Relaxed structures: BN

In BN, one B atom in 27 was replaced by Mn, Sb or Pt. All runs used one cell of 54 atoms, in which the atoms and the lattice relaxed.

Mn substituting for B in BN (F-43m), 1 in 27, spin-polarized, relaxed in r2SCAN:
{"group": "F-43m", "cell": {"a": 10.948}, "sites": [["B", "16e", 0.1665, 0.1665, 0.3335], ["B", "16e", 0.1666, 0.1666, 0.6666], ["B", "24f", 0, 0, 0.3334], ["B", "48h", 0.0016, 0.1686, 0.1686], ["Mn", "4a", 0, 0, 0], ["N", "4d", 0.25, 0.25, 0.75], ["N", "16e", 0.0833, 0.0833, 0.4167], ["N", "16e", 0.0955, 0.0955, 0.0955], ["N", "24g", 0.083, 0.25, 0.25], ["N", "48h", 0.0831, 0.0831, 0.7499]]}

Mn substituting for B in BN (F-43m), 1 in 27, spin-polarized, relaxed in PBEsol:
{"group": "F-43m", "cell": {"a": 10.93}, "sites": [["B", "16e", 0.1666, 0.1666, 0.6666], ["B", "16e", 0.1666, 0.1666, 0.3334], ["B", "24f", 0, 0, 0.3334], ["B", "48h", 0.0011, 0.1685, 0.1685], ["Mn", "4a", 0, 0, 0], ["N", "4d", 0.25, 0.25, 0.75], ["N", "16e", 0.0833, 0.0833, 0.4167], ["N", "16e", 0.0952, 0.0952, 0.0952], ["N", "24g", 0.0831, 0.25, 0.25], ["N", "48h", 0.0831, 0.0831, 0.7498]]}

Sb substituting for B in BN (F-43m), 1 in 27, relaxed in r2SCAN:
{"group": "F-43m", "cell": {"a": 11.052}, "sites": [["B", "16e", 0.1665, 0.1665, 0.6665], ["B", "16e", 0.1665, 0.1665, 0.3335], ["B", "24f", 0, 0, 0.3337], ["B", "48h", 0.0026, 0.1707, 0.1707], ["N", "4d", 0.25, 0.25, 0.75], ["N", "16e", "1/12", "1/12", "5/12"], ["N", "16e", 0.1028, 0.1028, 0.1028], ["N", "24g", 0.0826, 0.25, 0.25], ["N", "48h", 0.0829, 0.0829, 0.7497], ["Sb", "4a", 0, 0, 0]]}

Sb substituting for B in BN (F-43m), 1 in 27, relaxed in PBEsol:
{"group": "F-43m", "cell": {"a": 11.024}, "sites": [["B", "16e", 0.1665, 0.1665, 0.6665], ["B", "16e", 0.1665, 0.1665, 0.3335], ["B", "24f", 0, 0, 0.3339], ["B", "48h", 0.0014, 0.1708, 0.1708], ["N", "4d", 0.25, 0.25, 0.75], ["N", "16e", 0.0833, 0.0833, 0.4167], ["N", "16e", 0.1016, 0.1016, 0.1016], ["N", "24g", 0.0828, 0.25, 0.25], ["N", "48h", 0.083, 0.083, 0.7497], ["Sb", "4a", 0, 0, 0]]}

Pt substituting for B in BN (F-43m), 1 in 27, spin-polarized, relaxed in r2SCAN:
{"group": "F-43m", "cell": {"a": 11.007}, "sites": [["B", "16e", 0.1664, 0.1664, 0.3336], ["B", "16e", 0.1665, 0.1665, 0.6665], ["B", "24f", 0, 0, 0.3334], ["B", "48h", 0.0021, 0.1695, 0.1695], ["N", "4d", 0.25, 0.25, 0.75], ["N", "16e", 0.0833, 0.0833, 0.4167], ["N", "16e", 0.1003, 0.1003, 0.1003], ["N", "24g", 0.0829, 0.25, 0.25], ["N", "48h", 0.083, 0.083, 0.7497], ["Pt", "4a", 0, 0, 0]]}

Pt substituting for B in BN (F-43m), 1 in 27, spin-polarized, relaxed in PBEsol (doubtful):
{"group": "F-43m", "cell": {"a": 10.984}, "sites": [["B", "16e", 0.1665, 0.1665, 0.6665], ["B", "16e", 0.1665, 0.1665, 0.3335], ["B", "24f", 0, 0, 0.3335], ["B", "48h", 0.0015, 0.1691, 0.1691], ["N", "4d", 0.25, 0.25, 0.75], ["N", "16e", "1/12", "1/12", "5/12"], ["N", "16e", 0.1005, 0.1005, 0.1005], ["N", "24g", 0.0831, 0.25, 0.25], ["N", "48h", 0.083, 0.083, 0.7497], ["Pt", "4a", 0, 0, 0]]}
